Relaxed structures: Sc2YGaN4

In Sc2YGaN4, a fraction x of the Ga atoms was replaced by Al. Every composition used one cell of 16 atoms with 2 of these sites, and the atoms and the lattice relaxed.

Sc2YAlN4 (Pmmm), relaxed in PBEsol (VASP):
{"group": "Pmmm", "cell": {"a": 3.137, "b": 4.594, "c": 6.293}, "sites": [["Al", "1c", 0, 0, 0.5], ["N", "1e", 0, 0.5, 0], ["N", "1g", 0, 0.5, 0.5], ["N", "2s", 0.5, 0, 0.2784], ["Sc", "2t", 0.5, 0.5, 0.2609], ["Y", "1a", 0, 0, 0]]}
